Relaxed structures: CsSnBr3

In CsSnBr3, every Sn atom was replaced by Ca, Ge or Pb. Each began in the structure of CsSnBr3, and the atoms and the lattice relaxed within its symmetry.

CsGeBr3 (Pm-3m), unstable to distortion according to a learned potential, relaxed in PBE (VASP):
{"group": "Pm-3m", "cell": {"a": 5.623}, "sites": [["Br", "3c", 0, 0.5, 0.5], ["Cs", "1a", 0, 0, 0], ["Ge", "1b", 0.5, 0.5, 0.5]]}

CsGeBr3 (Pm-3m), held on the lattice of CsSnBr3, relaxed in PBE (VASP):
{"group": "Pm-3m", "cell": {"a": 5.91}, "sites": [["Br", "3c", 0, 0.5, 0.5], ["Cs", "1a", 0, 0, 0], ["Ge", "1b", 0.5, 0.5, 0.5]]}
